Relaxed structures: W3Mo2N5

One point defect at a time was put into W3Mo2N5: Mo vacancy (site 1 of 2); W vacancy (site 3 of 3); B interstitial. The perfect cell has 30 atoms. Its lattice was held, and the atoms relaxed.

W3Mo2N5 (Cm), relaxed in PBEsol:
{"group": "Cm", "cell": {"a": 7.528, "b": 2.846, "c": 9.897, "beta": 109.25}, "sites": [["Mo", "2a", 0.0988, 0, 0.9015], ["Mo", "2a", 0.3983, 0.5, 0.0976], ["N", "2a", 0.1034, 0.5, 0.7289], ["N", "2a", 0.1968, 0, 0.1379], ["N", "2a", 0.3013, 0.5, 0.5337], ["N", "2a", 0.3991, 0, 0.9301], ["N", "2a", 0.4998, 0.5, 0.336], ["W", "2a", 0.0015, 0.5, 0.5006], ["W", "2a", 0.1989, 0.5, 0.2982], ["W", "2a", 0.3021, 0, 0.7021]]}

W3Mo2N5 (Cm), relaxed in r2SCAN+rVV10:
{"group": "Cm", "cell": {"a": 7.551, "b": 2.852, "c": 9.943, "beta": 109.39}, "sites": [["Mo", "2a", 0.0985, 0, 0.9015], ["Mo", "2a", 0.3979, 0.5, 0.0977], ["N", "2a", 0.1045, 0.5, 0.7276], ["N", "2a", 0.1961, 0, 0.1392], ["N", "2a", 0.3016, 0.5, 0.5334], ["N", "2a", 0.399, 0, 0.9294], ["N", "2a", 0.4993, 0.5, 0.3368], ["W", "2a", 0.0017, 0.5, 0.5006], ["W", "2a", 0.1984, 0.5, 0.2985], ["W", "2a", 0.3029, 0, 0.7019]]}

A neutral Mo vacancy (site 1 of 2) in W3Mo2N5 (Cm), 30-atom cell, relaxed in r2SCAN:
29
Lattice="3.7806 -4.2869 0.0082 -3.7806 -4.2869 -0.0082 3.3222 0 -9.3924" pbc="T T T"
N 3.841 -7.123 -8.711
N 3.844 -4.287 -8.734
N 3.841 -1.451 -8.711
Mo 2.243 -5.698 -8.463
Mo 6.114 -4.287 -8.548
Mo 2.243 -2.876 -8.463
N 1.65 -4.287 -6.886
N 1.624 -7.151 -6.834
N 1.624 -1.423 -6.834
W 0.021 -5.735 -6.623
W 3.845 -4.287 -6.609
W 0.021 -2.839 -6.623
N 3.262 -5.704 -5.007
N -0.507 -4.287 -5.029
N 3.262 -2.87 -5.007
W 1.652 -7.136 -4.691
W 1.63 -4.287 -4.683
W 1.652 -1.438 -4.691
N -2.634 -4.287 -3.196
N 1.085 -5.719 -3.131
N 1.085 -2.855 -3.131
W 3.288 -5.704 -2.77
W -0.575 -4.287 -2.75
W 3.288 -2.87 -2.77
N -0.973 -5.743 -1.323
N 2.745 -4.287 -1.256
N -0.973 -2.831 -1.323
Mo 1.1 -5.702 -0.934
Mo 1.1 -2.872 -0.934

A neutral Mo vacancy (site 1 of 2) in W3Mo2N5 (Cm), 30-atom cell, relaxed in PBEsol:
29
Lattice="3.7638 -4.2692 0.013 -3.7638 -4.2692 -0.013 3.2955 0 -9.332" pbc="T T T"
N 3.817 -7.099 -8.666
N 3.815 -4.269 -8.687
N 3.817 -1.439 -8.666
Mo 6.069 -4.269 -8.479
Mo 2.217 -5.68 -8.418
Mo 2.217 -2.859 -8.418
N 1.642 -4.269 -6.858
N 1.62 -7.12 -6.806
N 1.62 -1.418 -6.806
W 0.019 -5.71 -6.584
W 3.82 -4.269 -6.567
W 0.019 -2.829 -6.584
N 3.244 -5.682 -4.971
N -0.509 -4.269 -4.999
N 3.244 -2.857 -4.971
W 1.64 -7.108 -4.661
W 1.618 -4.269 -4.655
W 1.64 -1.43 -4.661
N -2.633 -4.269 -3.168
N 1.075 -5.695 -3.101
N 1.075 -2.843 -3.101
W 3.267 -5.677 -2.748
W -0.577 -4.269 -2.732
W 3.267 -2.861 -2.748
N -0.982 -5.717 -1.302
N -0.982 -2.822 -1.302
N 2.727 -4.269 -1.237
Mo 1.092 -5.681 -0.92
Mo 1.092 -2.857 -0.92

A neutral W vacancy (site 3 of 3) in W3Mo2N5 (Cm), 30-atom cell, relaxed in r2SCAN:
29
Lattice="3.7806 -4.2869 0.0082 -3.7806 -4.2869 -0.0082 3.3222 0 -9.3924" pbc="T T T"
N 3.897 -4.287 -8.835
N 3.807 -7.155 -8.681
N 3.807 -1.419 -8.681
Mo 2.264 -5.71 -8.429
Mo 5.93 -4.287 -8.359
Mo 2.264 -2.864 -8.429
N 1.738 -7.124 -6.884
N 1.738 -1.45 -6.884
N 1.606 -4.287 -6.829
W 0.052 -5.728 -6.596
W 0.052 -2.846 -6.596
N 3.247 -5.725 -4.957
N -0.494 -4.287 -5.035
N 3.247 -2.848 -4.957
W 1.713 -4.287 -4.759
W 1.659 -7.161 -4.731
W 1.659 -1.413 -4.731
N -2.626 -4.287 -3.247
N 1.09 -5.71 -3.148
N 1.09 -2.864 -3.148
W 3.261 -5.731 -2.826
W -0.524 -4.287 -2.823
W 3.261 -2.843 -2.826
N -1.052 -5.703 -1.283
N 2.774 -4.287 -1.328
N -1.052 -2.871 -1.283
Mo 1.102 -5.72 -0.919
Mo -2.727 -4.287 -0.877
Mo 1.102 -2.853 -0.919

A neutral W vacancy (site 3 of 3) in W3Mo2N5 (Cm), 30-atom cell, relaxed in PBEsol:
29
Lattice="3.7638 -4.2692 0.013 -3.7638 -4.2692 -0.013 3.2955 0 -9.332" pbc="T T T"
N 3.864 -4.269 -8.764
N 3.787 -7.121 -8.636
N 3.787 -1.417 -8.636
Mo 2.242 -5.68 -8.378
Mo 2.242 -2.859 -8.378
Mo 5.9 -4.269 -8.315
N 1.72 -7.096 -6.847
N 1.606 -4.269 -6.797
N 1.72 -1.442 -6.847
W 0.047 -5.705 -6.556
W 0.047 -2.833 -6.556
N -0.502 -4.269 -5.005
N 3.236 -5.698 -4.933
N 3.236 -2.841 -4.933
W 1.643 -7.128 -4.699
W 1.701 -4.269 -4.73
W 1.643 -1.41 -4.699
N -2.633 -4.269 -3.212
N 1.083 -5.688 -3.127
N 1.083 -2.851 -3.127
W 3.239 -5.707 -2.801
W -0.523 -4.269 -2.805
W 3.239 -2.832 -2.801
N -1.053 -5.681 -1.266
N 2.743 -4.269 -1.295
N -1.053 -2.857 -1.266
Mo 1.092 -5.696 -0.907
Mo -2.711 -4.269 -0.888
Mo 1.092 -2.842 -0.907

A neutral B interstitial in W3Mo2N5 (Cm), 30-atom cell, relaxed in r2SCAN:
31
Lattice="3.7806 -4.2869 0.0082 -3.7806 -4.2869 -0.0082 3.3222 0 -9.3924" pbc="T T T"
N 4.38 -4.31 -9.309
N 3.809 -7.124 -8.708
N 3.809 -1.497 -8.708
Mo 6.162 -4.31 -8.49
Mo 2.083 -5.887 -8.386
B 3.394 -4.31 -8.389
Mo 2.083 -2.734 -8.386
N 1.515 -7.162 -6.723
N 1.507 -4.31 -6.74
N 1.515 -1.459 -6.723
W -0.065 -5.73 -6.55
W -0.065 -2.891 -6.55
W 3.758 -4.31 -6.373
N -0.55 -4.31 -5.001
N 3.212 -5.775 -4.925
N 3.212 -2.846 -4.925
W 1.607 -4.31 -4.678
W 1.619 -7.15 -4.644
W 1.619 -1.471 -4.644
N 1.079 -5.726 -3.164
N -2.622 -4.31 -3.187
N 1.079 -2.894 -3.164
W 3.281 -5.762 -2.777
W -0.523 -4.31 -2.832
W 3.281 -2.859 -2.777
N 2.98 -4.31 -1.376
N -1.004 -5.703 -1.272
N -1.004 -2.918 -1.272
Mo 1.149 -5.88 -1.065
Mo 1.149 -2.741 -1.065
Mo -2.594 -4.31 -0.899

A neutral B interstitial in W3Mo2N5 (Cm), 30-atom cell, relaxed in PBEsol:
31
Lattice="3.7638 -4.2692 0.013 -3.7638 -4.2692 -0.013 3.2955 0 -9.332" pbc="T T T"
N 4.357 -4.293 -9.254
N 3.763 -7.099 -8.647
N 3.763 -1.486 -8.647
Mo 6.107 -4.293 -8.407
Mo 2.055 -5.851 -8.344
B 3.367 -4.293 -8.34
Mo 2.055 -2.735 -8.344
N 1.52 -7.139 -6.7
N 1.509 -4.293 -6.719
N 1.52 -1.446 -6.7
W -0.059 -5.709 -6.509
W -0.059 -2.876 -6.509
W 3.745 -4.293 -6.333
N -0.541 -4.293 -4.971
N 3.198 -5.749 -4.895
N 3.198 -2.836 -4.895
W 1.614 -7.124 -4.617
W 1.595 -4.293 -4.648
W 1.614 -1.461 -4.617
N -2.616 -4.293 -3.163
N 1.071 -5.706 -3.138
N 1.071 -2.879 -3.138
W 3.26 -5.735 -2.761
W -0.525 -4.293 -2.804
W 3.26 -2.85 -2.761
N 2.948 -4.293 -1.359
N -1.015 -5.682 -1.249
N -1.015 -2.903 -1.249
Mo 1.136 -5.853 -1.053
Mo 1.136 -2.732 -1.053
Mo -2.599 -4.293 -0.891

A neutral B interstitial in W3Mo2N5 (Cm), 30-atom cell, relaxed in r2SCAN+rVV10:
31
Lattice="3.7753 -4.2776 0.0073 -3.7753 -4.2776 -0.0073 3.3197 0 -9.3727" pbc="T T T"
N 4.377 -4.301 -9.285
N 3.806 -7.109 -8.695
N 3.806 -1.493 -8.695
Mo 6.154 -4.301 -8.464
Mo 2.08 -5.873 -8.37
B 3.388 -4.301 -8.371
Mo 2.08 -2.729 -8.37
N 1.517 -7.148 -6.713
N 1.511 -4.301 -6.731
N 1.517 -1.454 -6.713
W -0.063 -5.718 -6.536
W -0.063 -2.884 -6.536
W 3.754 -4.301 -6.359
N -0.546 -4.301 -4.989
N 3.21 -5.763 -4.915
N 3.21 -2.839 -4.915
W 1.607 -4.301 -4.668
W 1.619 -7.136 -4.635
W 1.619 -1.466 -4.635
N 1.081 -5.713 -3.157
N -2.622 -4.301 -3.174
N 1.081 -2.889 -3.157
W 3.277 -5.75 -2.773
W -0.521 -4.301 -2.823
W 3.277 -2.852 -2.773
N 2.964 -4.301 -1.374
N -1.001 -5.69 -1.265
N -1.001 -2.912 -1.265
Mo 1.149 -5.865 -1.062
Mo 1.149 -2.737 -1.062
Mo -2.596 -4.301 -0.899
